Relaxed structures: Cd4SSe3

In Cd4SSe3, every Cd atom was replaced by Mg, Zn or Hg. Each began in the structure of Cd4SSe3, and the atoms and the lattice relaxed within its symmetry.

Hg4SSe3 (Pm), held on the lattice of Cd4SSe3, relaxed in PBEsol (VASP):
{"group": "Pm", "cell": {"a": 6.954, "b": 4.261, "c": 7.383, "beta": 90.03}, "sites": [["Hg", "1a", 0.0064, 0, 0.8351], ["Hg", "1a", 0.5048, 0, 0.1745], ["Hg", "1b", 0.5068, 0.5, 0.6579], ["Hg", "1b", 0.9823, 0.5, 0.3324], ["S", "1b", 0.6192, 0.5, 0.331], ["Se", "1a", 0.1244, 0, 0.1718], ["Se", "1a", 0.6259, 0, 0.8352], ["Se", "1b", 0.1267, 0.5, 0.6621]]}
